Relaxed structures: Mo2Ni3P

Biaxial strain was applied to Mo2Ni3P in the (10-10) plane. Positive strain is tensile. Indices refer to the conventional cell of the ordered crystal (P63/mmc). The atoms and the rest of the lattice relaxed, so that the only stress is the imposed one.

Mo2Ni3P (P63/mmc), -0.75% biaxial strain in the (10-10) plane, relaxed in PBEsol (Quantum ESPRESSO):
{"group": "Cmcm", "cell": {"a": 4.662, "b": 8.193, "c": 7.26}, "sites": [["Mo", "8f", 0, 0.3334, 0.5643], ["Ni", "4c", 0, 0.168, 0.25], ["Ni", "8g", 0.248, 0.4158, 0.25], ["P", "4a", 0, 0, 0]]}

Mo2Ni3P (P63/mmc), -1.5% biaxial strain in the (10-10) plane, relaxed in PBEsol (Quantum ESPRESSO):
{"group": "Cmcm", "cell": {"a": 4.627, "b": 8.242, "c": 7.206}, "sites": [["Mo", "8f", 0, 0.3333, 0.5643], ["Ni", "4c", 0, 0.168, 0.25], ["Ni", "8g", 0.248, 0.4157, 0.25], ["P", "4a", 0, 0, 0]]}

Mo2Ni3P (P63/mmc), -2.25% biaxial strain in the (10-10) plane, relaxed in PBEsol (Quantum ESPRESSO):
{"group": "Cmcm", "cell": {"a": 4.592, "b": 8.296, "c": 7.151}, "sites": [["Mo", "8f", 0, 0.3331, 0.5643], ["Ni", "4c", 0, 0.1681, 0.25], ["Ni", "8g", 0.2479, 0.4156, 0.25], ["P", "4a", 0, 0, 0]]}

Mo2Ni3P (P63/mmc), -2.25% biaxial strain in the (10-10) plane, other dimensions held, relaxed in PBEsol (Quantum ESPRESSO):
{"group": "Cmcm", "cell": {"a": 4.592, "b": 8.136, "c": 7.151}, "sites": [["Mo", "8f", 0, 0.3333, 0.5641], ["Ni", "4c", 0, 0.1681, 0.25], ["Ni", "8g", 0.2479, 0.4157, 0.25], ["P", "4a", 0, 0, 0]]}
